Relaxed structures from a DFT study of La on In's site in InAs (F-43m)

They can include metastable forms and reference structures, such as a clean host or a free molecule. Learned potentials proposed many of the starting structures, and made any amorphous part.

A periodic cell (As27In26La), relaxed in r2SCAN+rVV10:
54
Lattice="9.1235 0 -9.1235 0 9.1235 -9.1235 9.1235 9.1235 0" pbc="T T T"
In 15.082 15.101 -18.036
As 10.267 10.322 -17.1
As 13.509 13.517 -16.737
As 16.605 16.596 -16.439
In 11.962 9.147 -15.406
In 15.188 12.172 -15.217
In 9.177 6.051 -15.073
In 6.047 9.155 -15.077
As 10.619 13.522 -13.852
As 13.524 10.654 -13.846
As 16.7 13.67 -13.682
As 13.667 16.679 -13.69
As 10.693 7.634 -13.629
As 7.614 10.681 -13.618
In 15.116 9.366 -12.262
In 9.329 15.108 -12.27
In 9.179 3.166 -12.179
In 3.167 9.161 -12.182
In 12.152 12.175 -12.186
In 6.103 6.099 -12.146
In 12.281 6.182 -12.091
In 9.149 9.148 -12.13
In 6.167 12.279 -12.079
As 16.666 10.895 -10.711
As 13.687 13.673 -10.675
As 10.923 16.606 -10.743
As 10.702 4.639 -10.626
As 7.618 7.619 -10.631
As 13.822 7.7 -10.554
As 4.632 10.686 -10.621
As 10.672 10.672 -10.607
As 7.692 13.819 -10.545
In 6.069 3.162 -9.08
In 3.182 6.054 -9.066
In 9.149 6.121 -9.102
In 6.127 9.152 -9.095
In 12.218 9.191 -9.063
In 9.192 12.219 -9.06
As 7.62 4.637 -7.555
As 4.623 7.642 -7.552
As 10.667 7.647 -7.581
As 7.649 10.677 -7.572
As 13.747 10.698 -7.543
As 10.713 13.733 -7.537
In 9.082 2.85 -6.275
In 12.141 6.053 -6.095
In 3.114 3.096 -6.017
In 6.162 6.182 -5.972
In 9.193 9.196 -6.027
As 4.632 4.629 -4.497
As 10.715 10.702 -4.5
As 7.697 7.7 -4.429
La 8.365 8.316 -0.743
In 2.846 2.847 -0.032

A periodic cell (As27In26La, charge +2), relaxed in r2SCAN+rVV10:
54
Lattice="9.1235 0 -9.1235 0 9.1235 -9.1235 9.1235 9.1235 0" pbc="T T T"
As 10.416 10.355 -16.958
As 13.557 13.527 -16.703
As 16.199 16.587 -16.211
In 12.103 9.183 -15.27
In 9.123 12.021 -15.345
In 15.183 12.144 -15.175
In 9.017 6.097 -14.948
As 10.665 13.527 -13.817
As 13.685 10.579 -13.685
As 13.684 16.644 -13.69
As 10.633 7.671 -13.639
As 7.619 10.779 -13.555
As 16.704 13.541 -13.558
In 12.193 12.144 -12.19
In 6.135 6.064 -12.109
In 12.135 6.122 -12.135
In 9.116 9.162 -12.104
In 15.265 9.18 -12.101
In 9.12 2.909 -12.03
As 11.163 16.587 -11.167
As 13.807 13.542 -10.667
As 10.642 4.532 -10.641
As 7.628 7.602 -10.617
As 13.639 7.664 -10.63
As 10.623 10.728 -10.62
As 4.698 10.782 -10.619
As 7.703 14.003 -10.542
As 16.944 10.371 -10.421
In 3.299 6.098 -9.222
In 6.215 2.915 -9.128
In 9.127 6.04 -9.121
In 6.148 9.164 -9.124
In 12.111 9.161 -9.11
In 2.903 12.024 -9.122
In 9.13 12.279 -9.116
La 9.115 17.04 -9.133
In 14.946 6.074 -9.024
As 10.541 14.024 -7.704
As 7.607 4.533 -7.605
As 10.623 7.601 -7.623
As 4.614 7.67 -7.607
As 7.633 10.728 -7.616
As 13.547 10.794 -7.625
In 2.963 3.331 -6.157
In 6.118 6.121 -6.105
In 12.114 6.053 -6.136
In 9.139 9.158 -6.127
In 5.893 0.39 -5.905
As 10.63 10.788 -4.691
As 4.562 4.677 -4.56
As 7.621 7.662 -4.596
In 9.23 6.071 -3.295
In 3.229 0.388 -3.221
In 6.157 3.318 -2.966

A periodic cell (As27In26La, charge +1, atomic moments summing to 0.6 μB), relaxed in r2SCAN+rVV10:
54
Lattice="9.1235 0 -9.1235 0 9.1235 -9.1235 9.1235 9.1235 0" pbc="T T T"
As 10.473 10.452 -16.901
As 13.567 13.576 -16.699
As 16.298 16.495 -16.291
In 12.118 9.184 -15.253
In 15.194 12.166 -15.19
In 9.084 6.051 -15.012
As 10.674 13.578 -13.803
As 10.637 7.657 -13.656
As 13.679 10.623 -13.69
As 13.682 16.742 -13.689
As 7.62 10.744 -13.618
As 16.696 13.597 -13.581
In 12.18 12.167 -12.174
In 9.117 2.987 -12.071
In 6.095 6.114 -12.149
In 12.157 6.129 -12.145
In 9.111 9.162 -12.132
In 15.24 9.192 -12.126
As 11.082 16.497 -11.065
As 13.787 13.597 -10.67
As 10.645 4.574 -10.642
As 7.613 7.619 -10.632
As 13.669 7.655 -10.626
As 4.634 10.745 -10.625
As 10.634 10.7 -10.631
As 7.663 13.872 -10.585
As 16.867 10.505 -10.499
In 3.237 6.053 -9.155
La 9.068 17.321 -9.178
In 6.175 2.989 -9.127
In 12.055 2.96 -9.118
In 15.01 6.032 -9.066
In 9.125 6.082 -9.122
In 6.117 9.164 -9.131
In 12.139 9.164 -9.107
In 9.131 12.232 -9.116
As 10.594 13.872 -7.652
As 7.607 4.574 -7.599
As 10.633 7.621 -7.613
As 4.596 7.658 -7.603
As 7.619 10.701 -7.609
As 13.618 10.751 -7.619
In 9.132 2.96 -6.191
In 3.007 3.211 -6.113
In 6.107 6.13 -6.083
In 12.15 6.108 -6.099
In 9.142 9.164 -6.105
In 5.965 0.241 -5.966
As 4.565 4.646 -4.558
As 7.625 7.657 -4.57
As 10.631 10.748 -4.623
In 3.161 0.24 -3.153
In 9.187 6.034 -3.234
In 6.125 3.212 -3.001

A periodic cell (As27In26La, charge +2), relaxed in r2SCAN+rVV10:
54
Lattice="9.1235 0 -9.1235 0 9.1235 -9.1235 9.1235 9.1235 0" pbc="T T T"
In 12.045 12.098 -18.178
As 10.436 10.35 -16.987
As 13.619 13.602 -16.686
As 16.324 16.779 -16.33
In 9.034 11.906 -15.356
In 12.095 9.173 -15.267
In 15.182 12.133 -15.178
In 8.996 6.16 -15.029
As 10.614 13.404 -13.844
As 13.693 10.566 -13.697
As 10.627 7.661 -13.646
As 16.683 13.611 -13.622
As 7.527 10.688 -13.545
As 13.334 16.524 -13.341
In 12.181 12.097 -12.184
In 6.104 5.985 -12.055
In 12.131 6.126 -12.135
In 9.095 9.13 -12.104
In 15.261 9.17 -12.098
In 18.174 12.104 -12.052
As 11.407 16.526 -11.412
As 10.641 4.528 -10.646
As 7.608 7.564 -10.614
As 13.642 7.655 -10.631
As 10.61 10.683 -10.618
As 13.836 13.407 -10.62
As 7.753 14.041 -10.557
As 4.751 10.872 -10.535
As 16.98 10.352 -10.448
In 3.38 6.042 -9.253
La 9.25 17.016 -9.251
In 9.114 6.003 -9.117
In 6.159 9.139 -9.116
In 12.097 9.127 -9.104
In 9.144 12.273 -9.139
In 15.027 6.152 -8.998
In 15.353 11.904 -9.043
As 10.555 14.051 -7.76
As 7.59 4.493 -7.598
As 10.61 7.561 -7.613
As 4.61 7.66 -7.612
As 7.638 10.739 -7.627
As 13.53 10.694 -7.541
In 2.968 3.353 -6.196
In 12.056 5.98 -6.11
In 6.111 6.101 -6.107
In 9.128 9.135 -6.148
In 5.726 0.188 -5.742
As 10.541 10.873 -4.747
As 4.555 4.671 -4.558
As 7.618 7.653 -4.604
In 9.255 6.033 -3.374
In 3.123 0.698 -3.116
In 6.195 3.348 -2.971

A periodic cell (As27In26La, charge +1, atomic moments summing to 0.6 μB), relaxed in r2SCAN+rVV10:
54
Lattice="9.1235 0 -9.1235 0 9.1235 -9.1235 9.1235 9.1235 0" pbc="T T T"
As 10.396 10.368 -16.965
As 13.525 13.548 -16.706
As 16.341 16.532 -16.304
In 12.066 9.161 -15.291
In 15.175 12.164 -15.197
In 9.1 6.069 -15.036
As 10.648 13.542 -13.837
As 13.629 10.62 -13.73
As 13.65 16.737 -13.693
As 10.645 7.646 -13.638
As 7.608 10.736 -13.604
As 16.67 13.633 -13.62
In 6.076 6.128 -12.155
In 15.204 9.241 -12.152
In 12.162 12.166 -12.186
In 9.109 3.062 -12.11
In 12.183 6.141 -12.12
In 9.111 9.154 -12.129
As 11.069 16.508 -11.023
As 13.74 13.627 -10.682
As 10.647 4.589 -10.631
As 7.6 7.619 -10.631
As 13.7 7.671 -10.601
As 16.798 10.634 -10.556
As 4.628 10.741 -10.613
As 10.629 10.698 -10.629
As 7.67 13.883 -10.56
La 8.843 17.35 -9.406
In 12 2.913 -9.12
In 6.12 3.055 -9.116
In 3.207 6.065 -9.122
In 9.119 6.094 -9.116
In 6.107 9.158 -9.118
In 12.144 9.178 -9.099
In 9.136 12.23 -9.101
In 14.996 6.019 -9.014
As 7.605 4.586 -7.586
As 4.601 7.649 -7.582
As 10.627 7.635 -7.607
As 7.613 10.698 -7.602
As 13.626 10.753 -7.601
As 10.609 13.843 -7.622
In 9.106 2.903 -6.231
In 3.017 3.198 -6.087
In 12.128 6.095 -6.103
In 9.141 9.175 -6.086
In 5.957 0.223 -5.952
In 6.121 6.139 -6.048
As 10.628 10.755 -4.599
As 4.574 4.645 -4.537
As 7.639 7.669 -4.527
In 9.217 6.005 -3.238
In 3.151 0.232 -3.137
In 6.131 3.218 -2.974

A periodic cell (As64In63La, charge +2), relaxed in r2SCAN+rVV10:
128
Lattice="-12.1647 0 12.1647 0 12.1647 12.1647 -12.1647 12.1647 0" pbc="T T T"
In -3.042 6.042 3.043
In -9.152 6.26 2.994
In -12.189 15.046 2.956
In -6.141 3.076 3.092
In -12.261 9.19 3.136
In -3.294 0.102 3.292
As -4.596 4.577 4.595
As -7.606 7.676 4.575
As -10.66 10.682 4.59
As -13.735 13.703 4.643
In -9.149 3.206 6.014
In -12.232 18.077 5.983
In -3.098 3.073 6.139
In -12.187 6.088 6.139
In -6.095 6.136 6.094
In -15.225 9.126 6.149
In -9.154 9.152 6.114
In -6.084 12.123 6.086
In -12.196 12.167 6.13
In -9.132 15.155 6.077
In -6.218 0.071 6.217
As -7.613 4.62 7.613
As -10.664 7.616 7.633
As -4.575 7.675 7.606
As -7.634 10.666 7.631
As -10.672 13.695 7.633
As -13.706 10.645 7.651
As -16.776 13.694 7.684
As -13.741 16.749 7.67
In -9.066 0.582 9.066
In -12.191 15.215 9.148
In -6.077 15.155 9.132
In -9.117 18.168 9.117
In -6.014 3.208 9.151
In -9.159 6.09 9.158
In -2.994 6.26 9.151
In -18.219 9.052 9.187
In -12.189 9.113 9.165
In -6.117 9.152 9.151
In -15.216 12.167 9.168
In -9.159 12.177 9.156
As -10.666 4.536 10.666
As -13.702 7.576 10.671
As -7.633 7.616 10.663
As -16.726 10.623 10.666
As -10.671 10.645 10.67
As -4.594 10.684 10.657
As -13.702 13.699 10.673
As -7.636 13.696 10.67
As -10.675 16.741 10.672
As -16.655 16.87 10.676
As -13.589 20.002 10.685
As -19.643 13.87 10.751
La -11.954 23.342 11.962
In -21.018 9.05 12.075
In -12.188 6.047 12.187
In -6.139 6.09 12.188
In -15.205 9.1 12.19
In -9.165 9.114 12.188
In -18.208 12.166 12.178
In -12.187 12.165 12.186
In -6.133 12.168 12.194
In -2.956 15.048 12.191
In -9.151 15.216 12.188
In -15.193 15.268 12.166
In -5.985 18.079 12.231
In -12.157 18.333 12.153
In -3.138 9.192 12.254
In -21.374 15.195 12.266
As -22.946 13.472 13.513
As -10.689 19.998 13.59
As -13.694 4.499 13.696
As -16.723 7.565 13.694
As -10.671 7.576 13.701
As -13.7 10.639 13.701
As -7.651 10.646 13.705
As -19.746 10.673 13.693
As -16.713 13.733 13.675
As -10.673 13.699 13.701
As -4.643 13.704 13.732
As -19.801 16.717 13.725
As -13.676 16.806 13.675
As -7.673 16.752 13.737
As -16.776 19.762 13.726
As -13.955 22.893 13.951
In -18.213 9.13 15.199
In -12.187 9.1 15.205
In -6.15 9.126 15.224
In -21.336 12.206 15.181
In -15.191 12.211 15.191
In -9.167 12.168 15.216
In -18.262 15.195 15.22
In -12.165 15.269 15.192
In -21.341 18.218 15.236
In -15.229 18.255 15.228
As -13.693 7.566 16.724
As -10.663 10.622 16.726
As -16.701 10.668 16.703
As -19.767 13.646 16.723
As -13.675 13.734 16.712
As -22.842 16.581 16.654
As -16.735 16.713 16.736
As -10.674 16.869 16.656
As -19.785 19.726 16.741
As -7.682 13.696 16.774
As -13.727 19.76 16.778
As -16.916 22.767 16.916
In -15.199 9.129 18.215
In -9.183 9.053 18.221
In -12.179 12.165 18.204
In -15.219 15.195 18.263
In -18.264 18.209 18.263
As -10.75 13.867 19.643
As -22.807 19.553 19.633
As -13.692 10.676 19.746
As -16.72 13.646 19.77
As -19.763 16.659 19.764
As -13.721 16.715 19.803
As -16.741 19.726 19.785
As -20.058 22.667 20.063
In -12.073 9.052 21.012
In -15.178 12.207 21.341
In -15.236 18.216 21.34
In -12.264 15.19 21.376
As -22.055 22.535 22.054
As -16.655 16.582 22.843
As -19.635 19.555 22.807
As -13.51 13.469 22.956

A periodic cell (As64In63La, charge +1, atomic moments summing to 0.6 μB), relaxed in r2SCAN+rVV10:
128
Lattice="-12.1647 0 12.1647 0 12.1647 12.1647 -12.1647 12.1647 0" pbc="T T T"
In -6.064 6.061 0.003
In -6.082 3.045 3.041
In -9.119 6.091 3.046
In -3.04 6.082 3.042
In -15.271 12.161 3.108
In -12.164 15.214 3.062
As -4.559 4.558 4.564
As -7.596 7.601 4.568
As -10.644 10.636 4.559
As -13.689 13.676 4.569
In -6.083 0.013 6.082
In -9.124 3.044 6.083
In -12.162 6.06 6.101
In -6.076 6.08 6.089
In -0.008 6.059 6.064
In -15.211 9.115 6.099
In -9.128 9.119 6.086
In -3.034 9.122 6.09
In -6.086 12.131 6.079
In -12.168 12.152 6.085
In -15.203 15.209 6.088
In -9.127 15.187 6.083
As -7.601 4.558 7.606
As -10.646 7.594 7.606
As -4.556 7.599 7.609
As -13.687 10.634 7.612
As -7.607 10.627 7.613
As -16.724 13.685 7.605
As -10.648 13.669 7.607
As -13.686 16.723 7.611
In -9.122 6.082 9.125
In -18.232 9.116 9.119
In -12.167 9.115 9.13
In -6.075 9.123 9.132
In -21.222 12.162 9.058
In -15.204 12.17 9.125
In -9.124 12.159 9.13
In -18.241 15.209 9.127
In -12.162 15.206 9.124
In -6.088 15.187 9.12
In -9.117 18.231 9.115
In -15.196 18.256 9.134
As -10.639 4.547 10.638
As -13.683 7.583 10.647
As -7.603 7.598 10.645
As -16.718 10.634 10.643
As -10.646 10.633 10.649
As -4.551 10.64 10.647
As -19.761 13.677 10.641
As -13.682 13.682 10.647
As -16.718 16.724 10.644
As -10.642 16.721 10.646
As -7.603 13.671 10.652
As -13.674 19.778 10.655
In -12.165 6.059 12.165
In -6.1 6.06 12.157
In -15.2 9.115 12.163
In -9.126 9.114 12.169
In -18.245 12.153 12.161
In -12.163 12.165 12.167
In -6.08 12.154 12.171
In -21.267 15.214 12.166
In -15.205 15.206 12.168
In -9.12 15.209 12.168
In -3.067 15.22 12.158
In -12.16 18.246 12.17
In -15.274 21.223 12.184
La -12.174 24.137 12.156
As -13.692 4.546 13.69
As -16.724 7.594 13.684
As -10.646 7.583 13.683
As -19.771 10.636 13.686
As -13.68 10.633 13.683
As -7.608 10.634 13.689
As -16.722 13.669 13.681
As -10.643 13.683 13.686
As -4.563 13.679 13.69
As -19.757 16.715 13.687
As -13.683 16.721 13.688
As -7.604 16.725 13.69
As -16.774 19.712 13.701
As -10.644 19.774 13.686
As -22.735 13.76 13.758
As -13.871 22.631 13.877
In -18.244 9.12 15.201
In -12.161 9.114 15.203
In -6.099 9.111 15.21
In -21.264 12.181 15.23
In -15.199 12.159 15.205
In -9.121 12.169 15.208
In -18.246 15.187 15.203
In -12.161 15.209 15.21
In -21.294 18.228 15.201
In -15.214 18.231 15.213
In -12.18 21.22 15.28
As -13.685 7.598 16.726
As -16.717 10.627 16.722
As -10.64 10.634 16.721
As -19.747 13.67 16.748
As -13.677 13.671 16.726
As -7.603 13.688 16.727
As -22.808 16.714 16.736
As -16.731 16.702 16.726
As -10.639 16.725 16.726
As -19.771 19.737 16.722
As -13.703 19.712 16.774
As -16.765 22.781 16.763
In -9.119 9.111 18.23
In -12.159 12.154 18.249
In -15.209 15.187 18.242
In -18.247 18.229 18.247
As -16.752 13.669 19.741
As -22.793 19.711 19.719
As -19.732 22.782 19.73
As -13.682 10.64 19.778
As -10.64 13.679 19.766
As -19.768 16.701 19.763
As -13.695 16.715 19.755
As -16.726 19.741 19.769
In -24.309 21.222 21.218
In -15.23 12.189 21.263
In -12.172 15.22 21.264
In -15.203 18.232 21.291
As -22.618 22.632 22.622
As -13.761 13.765 22.735
As -16.74 16.716 22.799
As -19.721 19.713 22.792
In -21.216 21.221 24.315

A periodic cell (As64In63La), relaxed in r2SCAN+rVV10:
128
Lattice="-12.1647 0 12.1647 0 12.1647 12.1647 -12.1647 12.1647 0" pbc="T T T"
In -6.075 6.077 0.011
In -6.064 3.061 3.066
In -9.098 6.095 3.064
In -12.148 9.043 3.149
In -15.283 12.176 3.148
As -4.542 4.584 4.585
As -7.578 7.62 4.584
As -10.629 10.64 4.573
As -13.687 13.696 4.573
In -0.029 5.987 5.99
In -6.171 12.137 5.992
In -9.16 15.168 6.019
In -6.081 0.002 6.085
In -9.097 3.061 6.099
In -12.151 6.076 6.088
In -6.055 6.108 6.108
In -9.102 9.137 6.106
In -12.179 12.147 6.076
In -15.194 15.222 6.107
As -7.577 4.585 7.621
As -10.637 7.605 7.603
As -4.53 7.634 7.632
As -13.695 10.629 7.6
As -7.581 10.646 7.638
As -16.724 13.686 7.604
As -10.653 13.673 7.595
As -13.684 16.744 7.638
In -21.18 12.177 9.047
In -12.145 3.142 9.053
In -9.101 6.11 9.135
In -12.166 9.12 9.122
In -15.206 12.16 9.121
In -9.127 12.172 9.128
In -18.22 15.223 9.135
In -12.155 15.199 9.127
In -6.121 15.209 9.106
In -9.117 18.204 9.107
In -6.012 9.17 9.168
In -15.16 18.315 9.168
As -10.625 4.576 10.641
As -13.695 7.597 10.632
As -7.579 7.639 10.646
As -16.727 10.629 10.632
As -10.644 10.643 10.643
As -19.754 13.697 10.642
As -13.683 13.681 10.644
As -16.69 16.745 10.645
As -4.452 10.691 10.692
As -7.598 13.681 10.656
As -10.645 16.726 10.656
As -13.637 19.875 10.691
La -0.644 11.505 11.523
In -6.176 5.985 12.136
In -18.251 12.147 12.149
In -15.275 3.143 12.183
In -12.177 6.075 12.151
In -21.179 9.043 12.18
In -15.206 9.119 12.162
In -9.126 9.128 12.172
In -12.161 12.165 12.167
In -6.055 12.178 12.181
In -21.456 15.036 12.171
In -15.199 15.199 12.173
In -9.111 15.214 12.181
In -12.148 18.271 12.179
In -15.299 21.195 12.334
As -23.113 13.373 13.381
As -19.877 16.613 13.623
As -13.687 4.576 13.702
As -16.724 7.605 13.691
As -10.652 7.597 13.675
As -19.754 10.64 13.698
As -13.684 10.642 13.683
As -7.598 10.654 13.683
As -16.731 13.674 13.675
As -10.637 13.687 13.69
As -4.55 13.704 13.707
As -13.67 16.726 13.682
As -7.591 16.731 13.705
As -16.846 19.643 13.714
As -10.62 19.773 13.707
As -13.823 22.666 13.966
In -21.451 12.171 15.041
In -24.322 15.037 15.039
In -9.162 6.015 15.167
In -15.192 6.11 15.227
In -18.221 9.137 15.225
In -12.155 9.128 15.202
In -6.124 9.101 15.211
In -15.198 12.172 15.201
In -9.11 12.178 15.218
In -18.309 15.167 15.168
In -12.146 15.214 15.217
In -15.221 18.203 15.211
As -19.874 13.624 16.619
As -22.87 16.615 16.618
As -13.682 7.639 16.748
As -16.689 10.646 16.747
As -10.644 10.654 16.73
As -13.67 13.681 16.729
As -7.59 13.701 16.737
As -16.777 16.686 16.69
As -10.621 16.732 16.736
As -19.805 19.709 16.689
As -13.713 19.703 16.76
As -16.784 22.771 16.758
In -9.118 9.101 18.206
In -15.222 15.208 18.207
In -18.266 18.223 18.227
In -15.217 21.27 18.247
In -15.159 9.171 18.315
In -12.147 12.178 18.274
As -22.779 19.645 19.649
As -16.839 13.71 19.654
As -19.804 16.687 19.715
As -13.714 16.749 19.714
As -16.744 19.742 19.747
As -19.737 22.77 19.711
As -10.62 13.705 19.778
As -13.636 10.69 19.876
In -15.286 12.336 21.206
In -24.159 21.197 21.196
In -15.217 18.243 21.276
In -18.244 21.27 21.276
As -13.805 13.953 22.687
As -22.529 22.671 22.675
As -16.778 16.75 22.778
As -19.732 19.703 22.779

A periodic cell (As64In63La, charge +2), relaxed in r2SCAN+rVV10:
128
Lattice="-12.1647 0 12.1647 0 12.1647 12.1647 -12.1647 12.1647 0" pbc="T T T"
In -9.145 6.217 2.99
In -12.201 15.108 2.994
In -6.123 3.04 3.082
In -3.064 6.054 3.064
In -12.246 9.182 3.078
In -3.18 0.03 3.18
As -4.598 4.551 4.598
As -7.612 7.649 4.57
As -10.661 10.666 4.563
As -13.725 13.679 4.614
In -9.164 3.215 6.037
In -12.256 18.07 6
In -6.057 0.197 6.056
In -3.083 3.038 6.122
In -12.192 6.121 6.11
In -6.089 6.125 6.089
In -15.222 9.117 6.146
In -9.147 9.152 6.093
In -6.091 12.139 6.092
In -12.183 12.154 6.108
In -9.14 15.155 6.082
As -7.619 4.63 7.619
As -10.665 7.631 7.617
As -4.569 7.649 7.613
As -13.7 10.64 7.635
As -7.622 10.652 7.622
As -10.665 13.669 7.624
As -16.759 13.705 7.722
As -13.741 16.705 7.668
In -9.053 0.602 9.054
In -2.989 6.215 9.145
In -6.094 9.152 9.146
In -9.149 12.154 9.149
In -12.193 15.169 9.146
In -6.082 15.154 9.14
In -9.133 18.125 9.133
In -12.264 3.112 9.181
In -6.036 3.216 9.165
In -15.25 6.077 9.171
In -9.153 6.128 9.153
In -12.19 9.115 9.162
In -15.214 12.125 9.177
As -10.663 4.585 10.663
As -13.712 7.591 10.672
As -7.618 7.631 10.664
As -16.753 10.609 10.673
As -10.67 10.64 10.67
As -4.565 10.666 10.661
As -13.716 13.672 10.681
As -7.625 13.67 10.666
As -10.68 16.685 10.68
As -16.66 16.855 10.684
As -13.604 19.925 10.68
As -19.663 13.88 10.766
La -11.841 23.679 11.841
In -21.051 9.007 12.102
In -12.196 6.073 12.195
In -6.11 6.122 12.193
In -15.224 9.095 12.203
In -9.162 9.116 12.189
In -3.078 9.183 12.244
In -12.195 12.145 12.195
In -18.229 12.16 12.186
In -6.108 12.154 12.184
In -2.996 15.111 12.201
In -15.204 15.245 12.176
In -9.147 15.169 12.193
In -12.155 18.282 12.153
In -9.183 3.114 12.265
In -6.001 18.071 12.254
As -22.891 13.593 13.575
As -10.681 19.924 13.605
As -13.705 4.532 13.706
As -16.748 7.569 13.712
As -10.673 7.591 13.711
As -13.715 10.631 13.716
As -7.635 10.64 13.7
As -19.782 10.668 13.687
As -16.73 13.72 13.685
As -10.681 13.672 13.716
As -4.615 13.68 13.725
As -7.669 16.706 13.741
As -19.776 16.768 13.736
As -13.685 16.78 13.684
As -16.748 19.785 13.722
As -13.804 22.909 13.804
In -9.173 6.078 15.25
In -18.242 9.139 15.21
In -12.202 9.095 15.224
In -6.145 9.117 15.221
In -9.177 12.125 15.215
In -21.334 12.214 15.195
In -15.208 12.202 15.207
In -18.265 15.208 15.22
In -12.176 15.246 15.203
In -15.226 18.255 15.226
As -13.712 7.57 16.748
As -16.718 10.664 16.718
As -19.766 13.661 16.724
As -13.686 13.72 16.728
As -22.833 16.614 16.678
As -16.734 16.72 16.735
As -10.683 16.854 16.66
As -13.723 19.785 16.749
As -10.672 10.608 16.753
As -7.721 13.705 16.758
As -19.783 19.746 16.763
As -16.856 22.771 16.855
In -15.212 9.139 18.242
In -12.188 12.16 18.225
In -15.22 15.208 18.264
In -18.267 18.204 18.266
In -21.389 21.176 18.253
As -10.765 13.878 19.661
As -22.834 19.519 19.668
As -13.687 10.67 19.781
As -16.722 13.661 19.769
As -19.764 16.653 19.765
As -13.735 16.767 19.776
As -16.764 19.746 19.783
As -20.218 22.584 20.219
In -12.101 9.007 21.047
In -15.193 12.213 21.337
In -18.252 21.177 21.391
As -22.02 22.487 22.019
As -16.679 16.615 22.832
As -19.67 19.52 22.833
As -13.575 13.594 22.893

A periodic cell (As27In26La), relaxed in r2SCAN+rVV10:
54
Lattice="9.1235 0 -9.1235 0 9.1235 -9.1235 9.1235 9.1235 0" pbc="T T T"
As 10.565 10.61 -16.845
As 13.613 13.638 -16.713
As 16.511 16.504 -16.461
In 12.127 9.191 -15.26
In 15.208 12.187 -15.208
In 9.132 6.027 -15.087
As 10.656 13.623 -13.778
As 10.651 7.647 -13.688
As 7.613 10.693 -13.684
As 13.655 10.67 -13.718
As 13.69 16.761 -13.692
As 16.705 13.658 -13.632
In 9.143 3.085 -12.153
In 6.079 6.122 -12.161
In 12.193 6.148 -12.169
In 9.124 9.163 -12.167
In 15.199 9.218 -12.179
In 12.164 12.194 -12.167
As 10.966 16.458 -10.916
As 10.668 4.617 -10.66
As 7.611 7.634 -10.651
As 16.725 10.74 -10.665
As 13.748 13.645 -10.657
As 13.714 7.651 -10.632
As 4.59 10.703 -10.648
As 10.646 10.675 -10.64
As 7.628 13.757 -10.626
La 9.02 17.778 -9.3
In 12.124 3.04 -9.135
In 6.115 3.072 -9.11
In 3.172 6.022 -9.106
In 15.109 6.034 -9.085
In 9.138 6.119 -9.133
In 6.099 9.166 -9.137
In 12.178 9.167 -9.115
In 9.138 12.208 -9.118
As 7.613 4.615 -7.601
As 4.582 7.649 -7.607
As 10.655 7.637 -7.608
As 7.616 10.679 -7.605
As 13.698 10.687 -7.598
As 10.652 13.735 -7.597
In 9.13 3.016 -6.159
In 3.058 3.091 -6.078
In 6.106 6.147 -6.072
In 12.167 6.118 -6.079
In 9.151 9.168 -6.085
In 6.053 0.058 -6.034
As 4.58 4.615 -4.566
As 10.658 10.693 -4.56
As 7.632 7.658 -4.544
In 9.161 6.021 -3.159
In 3.108 0.075 -3.082
In 6.11 3.115 -3.039
